Crystal record: Zn3SeTe2 (Imm2)

The starting structure is that of ZnTe (F-43m), with 1/3 of the Te replaced by Se in one ordered arrangement.

How was it computed?
VASP relaxed the cell in PBEsol, with PBE PAW potentials (Zn, Se, Te), a 450 eV cutoff, Gaussian smearing of 0.02 eV. That geometry also served for the hybrid HSE06@PBE (GPAW). A copy was also relaxed with the machine-learned potential MACE-MPA-0.

Computing times, on virtual CPUs of a shared server
Method | k-points | One run
PBEsol (VASP) | 7×7×7 | not given
HSE06@PBE (GPAW) | 4×4×4 | 11 min on 4 CPUs
MACE-MPA-0 | n/a | under 1 s on 1 CPU
One run is the wall time to compute the 6-atom cell from scratch, at fixed geometry with those k-points, plus any analysis of its bands, orbitals and charges, which differs between methods.

Spin-orbit coupling is left out of the properties listed below, though the crystal holds Te.

What does the calculation predict?
Property | Method and value
Band gap (eV) | PBEsol gives 1.03, HSE06@PBE gives 1.99
Formation energy (eV/atom) | PBEsol gives −0.477, MACE-MPA-0 gives −0.560
Volume per atom (Å³) | PBEsol gives 26.00, MACE-MPA-0 gives 27.65
Bulk modulus (GPa) | PBEsol gives 55, MACE-MPA-0 gives 48
Harmonic-mean electron mass (m_e) | PBEsol gives 0.084
Harmonic-mean hole mass (m_e) | PBEsol gives 0.19
Shear modulus (GPa) | PBEsol gives 25, MACE-MPA-0 gives 22
Highest TO phonon at Γ (cm⁻¹) | PBEsol gives 215, MACE-MPA-0 gives 197

In PBEsol the gap is direct; the valence edge is mainly Te p. The force field Stillinger-Weber disagrees on the highest TO phonon at Γ, giving 311 cm⁻¹.

What is known of its stability?
At 0 K, PBEsol finds no imaginary vibration at the zone centre.

Where are the atoms?
The crystal is orthorhombic (Imm2). Its primitive cell in POSCAR format:
Zn3SeTe2
1.0
-4.196 0 0
0 0 -5.9121
2.098 -6.2885 -2.956
Zn Se Te
3 1 2
Direct
0.1579 0.3311 0.3158
0.8421 0.6469 0.6842
0.5 0.0215 0
0 0.2476 0
0.6654 0.5861 0.3308
0.3346 0.9168 0.6692